Relaxed structures: AgAu3Sn

In AgAu3Sn, every Sn atom was replaced by Ge, In, Sb or Pb. Each began in the structure of AgAu3Sn, and the atoms and the lattice relaxed within its symmetry.

AgAu3Sn (C2/c), relaxed in BEEF-vdW (VASP):
{"group": "C2/c", "cell": {"a": 5.182, "b": 15.305, "c": 5.216, "beta": 105.12}, "sites": [["Ag", "4e", 0, 0.1459, 0.75], ["Au", "4e", 0, 0.049, 0.25], ["Au", "4e", 0, 0.2499, 0.25], ["Au", "4e", 0, 0.4487, 0.25], ["Sn", "4e", 0, 0.3522, 0.75]]}

AgAu3Sn (C2/c), relaxed in r2SCAN (our DFT code):
{"group": "C2/c", "cell": {"a": 5.077, "b": 14.809, "c": 5.151, "beta": 105.55}, "sites": [["Ag", "4e", 0, 0.1459, 0.75], ["Au", "4e", 0, 0.0506, 0.25], ["Au", "4e", 0, 0.2509, 0.25], ["Au", "4e", 0, 0.4488, 0.25], ["Sn", "4e", 0, 0.3527, 0.75]]}

AgAu3Sn (C2/c), relaxed in HSE06 (our DFT code):
{"group": "C2/c", "cell": {"a": 5.079, "b": 14.922, "c": 5.137, "beta": 106.61}, "sites": [["Ag", "4e", 0, 0.1464, 0.75], ["Au", "4e", 0, 0.0501, 0.25], ["Au", "4e", 0, 0.2506, 0.25], ["Au", "4e", 0, 0.4493, 0.25], ["Sn", "4e", 0, 0.3528, 0.75]]}

AgAu3Sn (C2/c), relaxed in LDA (SIESTA):
{"group": "C2/c", "cell": {"a": 5.007, "b": 14.71, "c": 5.043, "beta": 107.26}, "sites": [["Ag", "4e", 0, 0.146, 0.75], ["Au", "4e", 0, 0.0485, 0.25], ["Au", "4e", 0, 0.2495, 0.25], ["Au", "4e", 0, 0.4487, 0.25], ["Sn", "4e", 0, 0.3513, 0.75]]}

AgAu3Ge (C2/c), relaxed in r2SCAN (our DFT code):
{"group": "C2/c", "cell": {"a": 5.005, "b": 14.493, "c": 5.012, "beta": 103.49}, "sites": [["Ag", "4e", 0, 0.1501, 0.75], ["Au", "4e", 0, 0.0531, 0.25], ["Au", "4e", 0, 0.2514, 0.25], ["Au", "4e", 0, 0.4481, 0.25], ["Ge", "4e", 0, 0.3579, 0.75]]}

AgAu3Ge (C2/c), relaxed in HSE06 (our DFT code):
{"group": "C2/c", "cell": {"a": 5.009, "b": 14.611, "c": 5.021, "beta": 105.69}, "sites": [["Ag", "4e", 0, 0.1497, 0.75], ["Au", "4e", 0, 0.0529, 0.25], ["Au", "4e", 0, 0.2512, 0.25], ["Au", "4e", 0, 0.4487, 0.25], ["Ge", "4e", 0, 0.3567, 0.75]]}

AgAu3Ge (C2/c), relaxed in LDA (SIESTA):
{"group": "C2/c", "cell": {"a": 4.89, "b": 14.569, "c": 4.892, "beta": 105.13}, "sites": [["Ag", "4e", 0, 0.1487, 0.75], ["Au", "4e", 0, 0.0511, 0.25], ["Au", "4e", 0, 0.2498, 0.25], ["Au", "4e", 0, 0.4477, 0.25], ["Ge", "4e", 0, 0.3523, 0.75]]}

AgAu3In (C2/c), relaxed in r2SCAN (our DFT code):
{"group": "C2/c", "cell": {"a": 5.163, "b": 14.695, "c": 5.101, "beta": 109.97}, "sites": [["Ag", "4e", 0, 0.1471, 0.25], ["Au", "4e", 0, 0.0515, 0.75], ["Au", "4e", 0, 0.2499, 0.75], ["Au", "4e", 0, 0.4483, 0.75], ["In", "4e", 0, 0.3518, 0.25]]}

AgAu3In (C2/c), relaxed in HSE06 (our DFT code):
{"group": "C2/c", "cell": {"a": 5.179, "b": 14.69, "c": 5.123, "beta": 110.32}, "sites": [["Ag", "4e", 0, 0.1475, 0.25], ["Au", "4e", 0, 0.0514, 0.75], ["Au", "4e", 0, 0.2501, 0.75], ["Au", "4e", 0, 0.4487, 0.75], ["In", "4e", 0, 0.352, 0.25]]}

AgAu3In (C2/c), relaxed in LDA (SIESTA):
{"group": "C2/c", "cell": {"a": 5.068, "b": 14.476, "c": 5.031, "beta": 110.18}, "sites": [["Ag", "4e", 0, 0.1472, 0.25], ["Au", "4e", 0, 0.0501, 0.75], ["Au", "4e", 0, 0.2493, 0.75], ["Au", "4e", 0, 0.4484, 0.75], ["In", "4e", 0, 0.3506, 0.25]]}

AgAu3Sb (C2/c), relaxed in r2SCAN (our DFT code):
{"group": "C2/c", "cell": {"a": 5.08, "b": 15.416, "c": 5.065, "beta": 106.54}, "sites": [["Ag", "4e", 0, 0.1451, 0.25], ["Au", "4e", 0, 0.0461, 0.75], ["Au", "4e", 0, 0.2477, 0.75], ["Au", "4e", 0, 0.4497, 0.75], ["Sb", "4e", 0, 0.3511, 0.25]]}

AgAu3Sb (C2/c), relaxed in HSE06 (our DFT code):
{"group": "C2/c", "cell": {"a": 5.098, "b": 15.291, "c": 5.091, "beta": 106.57}, "sites": [["Ag", "4e", 0, 0.1457, 0.25], ["Au", "4e", 0, 0.0473, 0.75], ["Au", "4e", 0, 0.2489, 0.75], ["Au", "4e", 0, 0.4505, 0.75], ["Sb", "4e", 0, 0.3516, 0.25]]}

AgAu3Sb (C2/c), relaxed in LDA (SIESTA):
{"group": "C2/c", "cell": {"a": 5.084, "b": 14.83, "c": 5.066, "beta": 108.76}, "sites": [["Ag", "4e", 0, 0.1449, 0.25], ["Au", "4e", 0, 0.0469, 0.75], ["Au", "4e", 0, 0.2484, 0.75], ["Au", "4e", 0, 0.4497, 0.75], ["Sb", "4e", 0, 0.3497, 0.25]]}

AgAu3Pb (C2/c), unstable to distortion according to a learned potential, relaxed in BEEF-vdW (VASP) (doubtful: it relaxed to a cell whose proportions differ from the given one's by over 8%):
{"group": "C2/c", "cell": {"a": 5.158, "b": 16.578, "c": 5.09, "beta": 102.79}, "sites": [["Ag", "4e", 0, 0.1417, 0.25], ["Au", "4e", 0, 0.0426, 0.75], ["Au", "4e", 0, 0.2473, 0.75], ["Au", "4e", 0, 0.4527, 0.75], ["Pb", "4e", 0, 0.3495, 0.25]]}

AgAu3Pb (C2/c), unstable to distortion according to a learned potential, relaxed in r2SCAN (our DFT code) (doubtful: it relaxed to a cell whose proportions differ from the given one's by over 8%):
{"group": "C2/c", "cell": {"a": 5.035, "b": 16.441, "c": 4.94, "beta": 104.3}, "sites": [["Ag", "4e", 0, 0.141, 0.25], ["Au", "4e", 0, 0.0422, 0.75], ["Au", "4e", 0, 0.2461, 0.75], ["Au", "4e", 0, 0.4527, 0.75], ["Pb", "4e", 0, 0.3489, 0.25]]}

AgAu3Pb (C2/c), unstable to distortion according to a learned potential, relaxed in HSE06 (our DFT code):
{"group": "C2/c", "cell": {"a": 5.109, "b": 15.782, "c": 5.069, "beta": 105.06}, "sites": [["Ag", "4e", 0, 0.1429, 0.25], ["Au", "4e", 0, 0.0434, 0.75], ["Au", "4e", 0, 0.2477, 0.75], ["Au", "4e", 0, 0.4517, 0.75], ["Pb", "4e", 0, 0.35, 0.25]]}

AgAu3Pb (C2/c), unstable to distortion according to a learned potential, relaxed in LDA (SIESTA):
{"group": "C2/c", "cell": {"a": 5.07, "b": 15.038, "c": 5.082, "beta": 107.01}, "sites": [["Ag", "4e", 0, 0.1435, 0.75], ["Au", "4e", 0, 0.045, 0.25], ["Au", "4e", 0, 0.2487, 0.25], ["Au", "4e", 0, 0.4495, 0.25], ["Pb", "4e", 0, 0.3497, 0.75]]}

AgAu3Ge (C2/c), held on the lattice of AgAu3Sn, relaxed in PBEsol (our DFT code):
{"group": "C2/c", "cell": {"a": 5.042, "b": 14.726, "c": 5.096, "beta": 107.38}, "sites": [["Ag", "4e", 0, 0.1487, 0.75], ["Au", "4e", 0, 0.052, 0.25], ["Au", "4e", 0, 0.2501, 0.25], ["Au", "4e", 0, 0.4477, 0.25], ["Ge", "4e", 0, 0.3567, 0.75]]}

AgAu3Ge (C2/c), held on the lattice of AgAu3Sn, relaxed in r2SCAN (our DFT code):
{"group": "C2/c", "cell": {"a": 5.077, "b": 14.809, "c": 5.151, "beta": 105.54}, "sites": [["Ag", "4e", 0, 0.1497, 0.75], ["Au", "4e", 0, 0.054, 0.25], ["Au", "4e", 0, 0.2515, 0.25], ["Au", "4e", 0, 0.4474, 0.25], ["Ge", "4e", 0, 0.362, 0.75]]}

AgAu3Ge (C2/c), held on the lattice of AgAu3Sn, relaxed in HSE06 (our DFT code):
{"group": "C2/c", "cell": {"a": 5.079, "b": 14.922, "c": 5.137, "beta": 106.65}, "sites": [["Ag", "4e", 0, 0.149, 0.75], ["Au", "4e", 0, 0.0533, 0.25], ["Au", "4e", 0, 0.2513, 0.25], ["Au", "4e", 0, 0.4487, 0.25], ["Ge", "4e", 0, 0.3589, 0.75]]}

AgAu3Ge (C2/c), held on the lattice of AgAu3Sn, relaxed in LDA (SIESTA):
{"group": "C2/c", "cell": {"a": 5.007, "b": 14.71, "c": 5.043, "beta": 107.27}, "sites": [["Ag", "4e", 0, 0.1484, 0.75], ["Au", "4e", 0, 0.0507, 0.25], ["Au", "4e", 0, 0.2497, 0.25], ["Au", "4e", 0, 0.4479, 0.25], ["Ge", "4e", 0, 0.354, 0.75]]}
